Relaxed structures: SnO

In SnO, every Sn atom was replaced by Ni or Cu. Each began in the structure of SnO, and the atoms and the lattice relaxed within its symmetry.

SnO (Pca21), relaxed in LDA+U (VASP):
{"group": "Pca2_1", "cell": {"a": 5.222, "b": 5.452, "c": 4.936}, "sites": [["O", "4a", 0.1192, 0.1132, 0.3764], ["Sn", "4a", 0.0136, 0.239, 0.9895]]}

SnO (Pca21), relaxed in LDA (CP2K):
{"group": "Pca2_1", "cell": {"a": 5.271, "b": 5.478, "c": 4.997}, "sites": [["O", "4a", 0.1234, 0.1088, 0.3723], ["Sn", "4a", 0.0176, 0.2347, 0.9936]]}

NiO (Fm-3m), spin-polarized, not the ground state, relaxed in r2SCAN+rVV10 (our DFT code):
{"group": "Fm-3m", "cell": {"a": 4.176}, "sites": [["Ni", "4b", 0, 0, 0.5], ["O", "4a", 0, 0, 0]]}

NiO (Fm-3m), spin-polarized, not the ground state, relaxed in LDA+U (VASP):
{"group": "Fm-3m", "cell": {"a": 4.063}, "sites": [["Ni", "4b", 0, 0, 0.5], ["O", "4a", 0, 0, 0]]}

CuO (Pca21), held on the lattice of SnO, spin-polarized, relaxed in r2SCAN+rVV10 (our DFT code):
{"group": "Pca2_1", "cell": {"a": 5.342, "b": 5.618, "c": 5.069}, "sites": [["Cu", "4a", 0.0724, 0.0358, 0.022], ["O", "4a", 0.1444, 0.1565, 0.3439]]}

CuO (Pca21), held on the lattice of SnO, spin-polarized, relaxed in rVV10 (our DFT code) (doubtful):
{"group": "Pca2_1", "cell": {"a": 5.473, "b": 5.679, "c": 5.192}, "sites": [["Cu", "4a", 0.0918, 0.0455, 0.0146], ["O", "4a", 0.1234, 0.1535, 0.3513]]}
